Relaxed structures: AgBGeO4

In AgBGeO4, every O atom was replaced by S or Se. Each began in the structure of AgBGeO4, and the atoms and the lattice relaxed within its symmetry.

AgBGeO4 (I-4), relaxed in HSE06 (VASP):
{"group": "I-4", "cell": {"a": 4.875, "c": 7.066}, "sites": [["Ag", "2a", 0, 0, 0], ["B", "2d", 0, 0.5, 0.75], ["Ge", "2b", 0, 0, 0.5], ["O", "8g", 0.118, 0.2765, 0.635]]}

AgBGeO4 (I-4), relaxed in PBEsol (VASP):
{"group": "I-4", "cell": {"a": 4.856, "c": 7.027}, "sites": [["Ag", "2a", 0, 0, 0], ["B", "2d", 0, 0.5, 0.75], ["Ge", "2b", 0, 0, 0.5], ["O", "8g", 0.1276, 0.278, 0.6354]]}

AgBGeO4 (I-4), relaxed in PBEsol+D3(BJ) (GPAW):
{"group": "I-4", "cell": {"a": 4.848, "c": 6.995}, "sites": [["Ag", "2a", 0, 0, 0], ["B", "2d", 0, 0.5, 0.75], ["Ge", "2b", 0, 0, 0.5], ["O", "8g", 0.1317, 0.2791, 0.6366]]}

AgBGeO4 (I-4), relaxed in vdW-DF2 (VASP):
{"group": "I-4", "cell": {"a": 5.005, "c": 7.199}, "sites": [["Ag", "2a", 0, 0, 0], ["B", "2d", 0, 0.5, 0.75], ["Ge", "2b", 0, 0, 0.5], ["O", "8g", 0.1216, 0.2794, 0.6362]]}

AgBGeO4 (I-4), relaxed in WC (SIESTA):
{"group": "I-4", "cell": {"a": 4.882, "c": 7.034}, "sites": [["Ag", "2a", 0, 0, 0], ["B", "2d", 0, 0.5, 0.75], ["Ge", "2b", 0, 0, 0.5], ["O", "8g", 0.132, 0.2776, 0.6375]]}

AgBGeS4 (I-4), relaxed in r2SCAN (VASP):
{"group": "I-4", "cell": {"a": 5.634, "c": 8.811}, "sites": [["Ag", "2a", 0, 0, 0], ["B", "2d", 0, 0.5, 0.75], ["Ge", "2b", 0, 0, 0.5], ["S", "8g", 0.1914, 0.2679, 0.6446]]}

AgBGeS4 (I-4), relaxed in PBEsol+D3(BJ) (GPAW):
{"group": "I-4", "cell": {"a": 5.459, "c": 8.822}, "sites": [["Ag", "2a", 0, 0, 0], ["B", "2d", 0, 0.5, 0.75], ["Ge", "2b", 0, 0, 0.5], ["S", "8g", 0.2039, 0.265, 0.649]]}

AgBGeS4 (I-4), relaxed in vdW-DF2 (VASP):
{"group": "I-4", "cell": {"a": 5.806, "c": 9.15}, "sites": [["Ag", "2a", 0, 0, 0], ["B", "2d", 0, 0.5, 0.75], ["Ge", "2b", 0, 0, 0.5], ["S", "8g", 0.1885, 0.2708, 0.6471]]}

AgBGeS4 (I-4), relaxed in WC (SIESTA):
{"group": "I-4", "cell": {"a": 5.571, "c": 8.949}, "sites": [["Ag", "2a", 0, 0, 0], ["B", "2d", 0, 0.5, 0.75], ["Ge", "2b", 0, 0, 0.5], ["S", "8g", 0.2018, 0.2657, 0.6489]]}

AgBGeSe4 (I-4), relaxed in PBEsol (VASP):
{"group": "I-4", "cell": {"a": 5.775, "c": 9.507}, "sites": [["Ag", "2a", 0, 0, 0], ["B", "2d", 0, 0.5, 0.75], ["Ge", "2b", 0, 0, 0.5], ["Se", "8g", 0.2106, 0.2631, 0.6497]]}

AgBGeSe4 (I-4), relaxed in r2SCAN (VASP):
{"group": "I-4", "cell": {"a": 5.887, "c": 9.447}, "sites": [["Ag", "2a", 0, 0, 0], ["B", "2d", 0, 0.5, 0.75], ["Ge", "2b", 0, 0, 0.5], ["Se", "8g", 0.2024, 0.2641, 0.6472]]}

AgBGeSe4 (I-4), relaxed in PBEsol+D3(BJ) (GPAW):
{"group": "I-4", "cell": {"a": 5.666, "c": 9.468}, "sites": [["Ag", "2a", 0, 0, 0], ["B", "2d", 0, 0.5, 0.75], ["Ge", "2b", 0, 0, 0.5], ["Se", "8g", 0.2163, 0.2592, 0.6518]]}

AgBGeSe4 (I-4), relaxed in vdW-DF2 (VASP):
{"group": "I-4", "cell": {"a": 6.075, "c": 9.946}, "sites": [["Ag", "2a", 0, 0, 0], ["B", "2d", 0, 0.5, 0.75], ["Ge", "2b", 0, 0, 0.5], ["Se", "8g", 0.202, 0.2667, 0.6499]]}

AgBGeSe4 (I-4), relaxed in WC (SIESTA):
{"group": "I-4", "cell": {"a": 5.837, "c": 9.665}, "sites": [["Ag", "2a", 0, 0, 0], ["B", "2d", 0, 0.5, 0.75], ["Ge", "2b", 0, 0, 0.5], ["Se", "8g", 0.2113, 0.262, 0.6508]]}
